Relaxed structures: Al2GeSe

In Al2GeSe at 4 GPa, every Ge atom was replaced by Si or Sn. Each began in the structure of Al2GeSe, and the atoms and the lattice relaxed at 4 GPa within its symmetry.

Al2GeSe (I-42d), at 4 GPa, relaxed in HSE06 (VASP):
{"group": "I-42d", "cell": {"a": 5.616, "c": 11.374}, "sites": [["Al", "8d", 0.2346, 0.75, 0.125], ["Ge", "4a", 0, 0, 0], ["Se", "4b", 0, 0, 0.5]]}

Al2GeSe (I-42d), at 4 GPa, relaxed in PBEsol (ABINIT):
{"group": "I-42d", "cell": {"a": 5.608, "c": 11.353}, "sites": [["Al", "8d", 0.2347, 0.75, 0.125], ["Ge", "4a", 0, 0, 0], ["Se", "4b", 0, 0, 0.5]]}

Al2GeSe (I-42d), at 4 GPa, relaxed in WC (GPAW):
{"group": "I-42d", "cell": {"a": 5.616, "c": 11.369}, "sites": [["Al", "8d", 0.2353, 0.75, 0.125], ["Ge", "4a", 0, 0, 0], ["Se", "4b", 0, 0, 0.5]]}

Al2GeSe (I-42d), at 4 GPa, relaxed in BEEF-vdW (VASP):
{"group": "I-42d", "cell": {"a": 5.674, "c": 11.486}, "sites": [["Al", "8d", 0.2334, 0.75, 0.125], ["Ge", "4a", 0, 0, 0], ["Se", "4b", 0, 0, 0.5]]}

Al2GeSe (I-42d), at 4 GPa, relaxed in SCAN (VASP):
{"group": "I-42d", "cell": {"a": 5.613, "c": 11.36}, "sites": [["Al", "8d", 0.2348, 0.75, 0.125], ["Ge", "4a", 0, 0, 0], ["Se", "4b", 0, 0, 0.5]]}

Al2SiSe (I-42d), at 4 GPa, relaxed in HSE06 (VASP):
{"group": "I-42d", "cell": {"a": 5.593, "c": 11.316}, "sites": [["Al", "8d", 0.2318, 0.75, 0.125], ["Se", "4b", 0, 0, 0.5], ["Si", "4a", 0, 0, 0]]}

Al2SiSe (I-42d), at 4 GPa, relaxed in PBEsol (ABINIT):
{"group": "I-42d", "cell": {"a": 5.588, "c": 11.303}, "sites": [["Al", "8d", 0.2327, 0.75, 0.125], ["Se", "4b", 0, 0, 0.5], ["Si", "4a", 0, 0, 0]]}

Al2SiSe (I-42d), at 4 GPa, relaxed in r2SCAN (VASP):
{"group": "I-42d", "cell": {"a": 5.594, "c": 11.317}, "sites": [["Al", "8d", 0.2317, 0.75, 0.125], ["Se", "4b", 0, 0, 0.5], ["Si", "4a", 0, 0, 0]]}

Al2SiSe (I-42d), at 4 GPa, relaxed in WC (GPAW):
{"group": "I-42d", "cell": {"a": 5.589, "c": 11.305}, "sites": [["Al", "8d", 0.2322, 0.75, 0.125], ["Se", "4b", 0, 0, 0.5], ["Si", "4a", 0, 0, 0]]}

Al2SiSe (I-42d), at 4 GPa, relaxed in BEEF-vdW (VASP):
{"group": "I-42d", "cell": {"a": 5.637, "c": 11.401}, "sites": [["Al", "8d", 0.2295, 0.75, 0.125], ["Se", "4b", 0, 0, 0.5], ["Si", "4a", 0, 0, 0]]}

Al2SiSe (I-42d), at 4 GPa, relaxed in SCAN (VASP):
{"group": "I-42d", "cell": {"a": 5.588, "c": 11.302}, "sites": [["Al", "8d", 0.2319, 0.75, 0.125], ["Se", "4b", 0, 0, 0.5], ["Si", "4a", 0, 0, 0]]}

Al2SnSe (I-42d), at 4 GPa, relaxed in HSE06 (VASP):
{"group": "I-42d", "cell": {"a": 5.834, "c": 11.813}, "sites": [["Al", "8d", 0.2381, 0.75, 0.625], ["Se", "4b", 0, 0, 0.5], ["Sn", "4a", 0, 0, 0]]}

Al2SnSe (I-42d), at 4 GPa, relaxed in PBEsol (ABINIT):
{"group": "I-42d", "cell": {"a": 5.824, "c": 11.769}, "sites": [["Al", "8d", 0.2374, 0.75, 0.625], ["Se", "4b", 0, 0, 0.5], ["Sn", "4a", 0, 0, 0]]}

Al2SnSe (I-42d), at 4 GPa, relaxed in r2SCAN (VASP):
{"group": "I-42d", "cell": {"a": 5.833, "c": 11.816}, "sites": [["Al", "8d", 0.2385, 0.75, 0.625], ["Se", "4b", 0, 0, 0.5], ["Sn", "4a", 0, 0, 0]]}

Al2SnSe (I-42d), at 4 GPa, relaxed in WC (GPAW):
{"group": "I-42d", "cell": {"a": 5.821, "c": 11.769}, "sites": [["Al", "8d", 0.238, 0.75, 0.625], ["Se", "4b", 0, 0, 0.5], ["Sn", "4a", 0, 0, 0]]}

Al2SnSe (I-42d), at 4 GPa, relaxed in BEEF-vdW (VASP):
{"group": "I-42d", "cell": {"a": 5.903, "c": 11.951}, "sites": [["Al", "8d", 0.2384, 0.75, 0.625], ["Se", "4b", 0, 0, 0.5], ["Sn", "4a", 0, 0, 0]]}

Al2SnSe (I-42d), at 4 GPa, relaxed in SCAN (VASP):
{"group": "I-42d", "cell": {"a": 5.836, "c": 11.809}, "sites": [["Al", "8d", 0.2371, 0.75, 0.625], ["Se", "4b", 0, 0, 0.5], ["Sn", "4a", 0, 0, 0]]}
